Relaxed structures: Au3InGaSn

One point defect at a time was put into Au3InGaSn: Sn-on-Ga antisite; Sn vacancy; Au vacancy (next to 3 Au, 3 Ga, 3 In and 1 Sn). The perfect cell has 24 atoms. Its lattice was held, and the atoms relaxed.

Au3InGaSn (P21/m), relaxed in r2SCAN:
{"group": "P2_1/m", "cell": {"a": 7.742, "b": 3.991, "c": 7.918, "beta": 93.45}, "sites": [["Au", "2e", 0.1014, 0.75, 0.2092], ["Au", "2e", 0.2544, 0.25, 0.4423], ["Au", "2e", 0.3818, 0.75, 0.9308], ["Ga", "2e", 0.1717, 0.25, 0.002], ["In", "2e", 0.4787, 0.75, 0.3013], ["Sn", "2e", 0.1316, 0.75, 0.6594]]}

Au3InGaSn (P21/m), relaxed in PBEsol:
{"group": "P2_1/m", "cell": {"a": 7.618, "b": 4.029, "c": 7.758, "beta": 92.74}, "sites": [["Au", "2e", 0.1003, 0.75, 0.2117], ["Au", "2e", 0.2543, 0.25, 0.4341], ["Au", "2e", 0.3843, 0.75, 0.9317], ["Ga", "2e", 0.1737, 0.25, 0.0044], ["In", "2e", 0.4828, 0.75, 0.3033], ["Sn", "2e", 0.1339, 0.75, 0.6561]]}

A neutral Sn-on-Ga antisite in Au3InGaSn (P21/m), 24-atom cell, relaxed in r2SCAN:
24
Lattice="0 -7.9829 0 7.7411 -3.9914 -0.1231 -0.351 -3.9914 7.91" pbc="T T T"
Ga 1.348 -7.014 -0.004
Ga 1.348 -2.965 -0.004
Au 4.664 -6.87 0.576
Au 4.664 -3.109 0.576
Au 0.697 -8.981 1.64
Au 0.731 -4.989 1.638
In 3.566 -8.981 2.337
In 3.585 -4.989 2.422
Sn 6.595 -11.004 2.619
Sn 6.595 -6.958 2.619
Au 1.816 -6.98 3.448
Au 1.816 -2.998 3.448
Au 5.545 -8.981 4.275
Au 5.563 -12.972 4.392
Sn 0.81 -8.981 5.144
Sn 0.912 -4.989 5.203
In 3.798 -10.933 5.473
In 3.798 -7.029 5.473
Au 6.769 -10.869 6.047
Au 6.769 -7.093 6.047
Au 2.702 -12.972 7.326
Au 2.577 -8.981 7.281
Sn 5.953 -12.972 7.688
Ga 6.06 -8.981 7.78

A neutral Sn-on-Ga antisite in Au3InGaSn (P21/m), 24-atom cell, relaxed in PBEsol:
24
Lattice="0 -8.0583 0 7.6172 -4.0291 -0.0731 -0.2968 -4.0291 7.7525" pbc="T T T"
Ga 1.326 -7.078 0.018
Ga 1.326 -2.995 0.018
Au 4.573 -6.942 0.575
Au 4.573 -3.131 0.575
Au 0.703 -9.066 1.624
Au 0.729 -5.036 1.642
In 3.561 -9.066 2.324
In 3.579 -5.036 2.413
Sn 6.495 -11.117 2.623
Sn 6.495 -7.014 2.623
Au 1.818 -7.05 3.337
Au 1.818 -3.023 3.337
Au 5.5 -9.066 4.268
Au 5.502 -13.095 4.405
Sn 0.842 -9.066 5.027
Sn 0.931 -5.036 5.069
In 3.745 -11.031 5.382
In 3.745 -7.1 5.382
Au 6.698 -10.978 5.951
Au 6.698 -7.153 5.951
Au 2.707 -13.095 7.202
Au 2.578 -9.066 7.181
Sn 5.906 -13.095 7.575
Ga 5.998 -9.066 7.647

A neutral Sn vacancy in Au3InGaSn (P21/m), 24-atom cell, relaxed in r2SCAN:
23
Lattice="0 -7.9829 0 7.7411 -3.9914 -0.1231 -0.351 -3.9914 7.91" pbc="T T T"
Ga 6.441 -8.981 -0.032
Au 4.839 -6.947 0.56
Au 4.839 -3.032 0.56
Au 0.611 -8.981 1.542
Au 0.812 -4.989 1.605
In 3.649 -8.981 2.395
In 3.567 -4.989 2.351
Sn 6.679 -10.873 2.706
Sn 6.679 -7.088 2.706
Au 1.8 -7.014 3.423
Au 1.8 -2.964 3.423
Au 5.547 -12.972 4.249
Au 5.529 -8.981 4.501
Sn 0.845 -8.981 5.197
In 3.66 -11.114 5.496
In 3.66 -6.847 5.496
Au 6.632 -11.072 6.078
Au 6.632 -6.889 6.078
Au 2.684 -8.981 7.341
Au 2.642 -12.972 7.429
Ga 6.077 -8.981 7.553
Ga 0.948 -11.011 7.759
Ga 0.948 -6.95 7.759

A neutral Sn vacancy in Au3InGaSn (P21/m), 24-atom cell, relaxed in PBEsol:
23
Lattice="0 -8.0583 0 7.6172 -4.0291 -0.0731 -0.2968 -4.0291 7.7525" pbc="T T T"
Ga 6.334 -9.066 -0.027
Au 4.743 -7.029 0.553
Au 4.743 -3.044 0.553
Au 0.596 -9.066 1.562
Au 0.807 -5.036 1.59
In 3.562 -5.036 2.325
In 3.633 -9.066 2.394
Sn 6.56 -10.957 2.711
Sn 6.56 -7.174 2.711
Au 1.798 -7.079 3.3
Au 1.798 -2.993 3.3
Au 5.507 -13.095 4.236
Au 5.438 -9.066 4.532
Sn 0.88 -9.066 5.071
In 3.613 -11.233 5.391
In 3.613 -6.898 5.391
Au 6.585 -11.168 5.984
Au 6.585 -6.963 5.984
Au 2.719 -9.066 7.201
Au 2.656 -13.095 7.323
Ga 6.009 -9.066 7.45
Ga 0.993 -11.115 7.647
Ga 0.993 -7.016 7.647

A neutral Au vacancy (next to 3 Au, 3 Ga, 3 In and 1 Sn) in Au3InGaSn (P21/m), 24-atom cell, relaxed in r2SCAN:
23
Lattice="0 -7.9829 0 7.7411 -3.9914 -0.1231 -0.351 -3.9914 7.91" pbc="T T T"
Ga 1.387 -6.999 -0.009
Ga 1.387 -2.98 -0.009
Au 4.719 -6.979 0.456
Au 4.719 -3 0.456
Au 0.847 -8.981 1.565
Au 0.655 -4.989 1.65
In 3.65 -8.981 2.216
In 3.54 -4.989 2.324
Sn 6.612 -11.005 2.603
Sn 6.612 -6.956 2.603
Au 1.768 -6.974 3.482
Au 1.768 -3.005 3.482
Au 5.487 -12.972 4.34
Au 5.65 -8.981 4.296
Sn 0.719 -8.981 5.183
In 3.788 -10.904 5.439
In 3.788 -7.058 5.439
Sn 0.914 -4.989 5.379
Au 6.66 -10.977 6.158
Au 6.66 -6.984 6.158
Au 2.607 -8.981 7.295
Ga 6.002 -12.972 7.808
Ga 6.095 -8.981 7.804

A neutral Au vacancy (next to 3 Au, 3 Ga, 3 In and 1 Sn) in Au3InGaSn (P21/m), 24-atom cell, relaxed in PBEsol:
23
Lattice="0 -8.0583 0 7.6172 -4.0291 -0.0731 -0.2968 -4.0291 7.7525" pbc="T T T"
Ga 1.391 -7.08 0.037
Ga 1.391 -2.993 0.037
Au 4.616 -7.067 0.452
Au 4.616 -3.006 0.452
Au 0.777 -9.066 1.577
Au 0.651 -5.036 1.654
In 3.609 -9.066 2.211
In 3.549 -5.036 2.313
Sn 6.491 -11.096 2.607
Sn 6.491 -7.035 2.607
Au 1.78 -7.044 3.354
Au 1.78 -3.029 3.354
Au 5.573 -9.066 4.31
Au 5.449 -13.095 4.353
Sn 0.776 -9.066 5.063
Sn 0.961 -5.036 5.249
In 3.732 -11.033 5.354
In 3.732 -7.098 5.354
Au 6.621 -11.082 6.056
Au 6.621 -7.049 6.056
Au 2.621 -9.066 7.189
Ga 6.003 -9.066 7.647
Ga 5.964 -13.095 7.673
